Relaxed structures: NiSi

Films of NiSi with (010) faces were cut to different thicknesses. Each has the bulk's composition, and bare surfaces. The in-plane lattice was held at the bulk's, and all atoms relaxed.

The (010) surface of NiSi (Pmmn), 4.9 Å film, relaxed in PBEsol (GPAW):
6
Lattice="4.6806 0 0 0 2.9716 0 0 0 16.2673" pbc="T T F"
Si 0.725 1.486 6.538
Ni 3.08 1.486 6.647
Ni 1.605 0 8.134
Si 3.957 0 8.134
Ni 3.08 1.486 9.621
Si 0.725 1.486 9.729
